Crystal record: Al5Cu2Ni3 (C2/m)

Al5Cu2Ni3 was built from AlCu (C2/m) by replacing 60% of the Cu by Ni in an ordered pattern.

How was it computed?
We optimised the atoms and lattice with plane-wave PBE, keeping the symmetry. For comparison we relaxed it with the machine-learned potential SevenNet-0.

Computing times, on virtual CPUs of a shared Intel Xeon (Granite Rapids) server
Method | k-points | One run
PBE | 8×8×8 | 3.1 min on 2 CPUs
r2SCAN | 8×8×8 | 5.9 min on 1 CPU
SevenNet-0 | n/a | under 1 s on 1 CPU
One run is the wall time to compute the 10-atom cell from scratch, at fixed geometry with those k-points, plus any analysis of its bands, orbitals and charges, which differs between methods.

The density of states is a broadened average over interpolated bands, and can be 20% or more from the value at the Fermi level itself. The properties listed below are for a state with no moment on Ni.

Where are the atoms?
{"space_group": "C2/m (No. 12)", "abc_angstrom": [11.921, 4.013, 6.649], "angles": [90, 122.83, 90], "sites": [["Al", "2d", 0, 0.5, 0.5], ["Al", "4i", 0.8457, 0, 0.1414], ["Al", "4i", 0.6267, 0, 0.2234], ["Ni", "2a", 0, 0, 0], ["Ni", "4i", 0.2626, 0, 0.2849], ["Cu", "4i", 0.1095, 0, 0.4444]]}

What does the calculation predict?
Property | PBE | SevenNet-0
Formation energy (eV/atom) | −0.457 | −0.474
Volume per atom (Å³) | 13.36 | 13.28
Bulk modulus (GPa) | n/a | 124
Density of states within 0.4 eV of E_F (states/eV per atom) | 0.35 | n/a

It has no band gap in PBE. The force field EAM disagrees on the volume per atom, giving 15.00 Å³.

What has been measured?
A sample of this composition has been made, with a cell that fits Pm-3m (Garcia-Galan et al., 2002).

What is known of its stability?
At 0 K, SevenNet-0 finds no imaginary vibration in a supercell of 80 atoms. Its PBE energy of mixing from AlCu and AlNi in the C2/m structure is −20 meV/atom.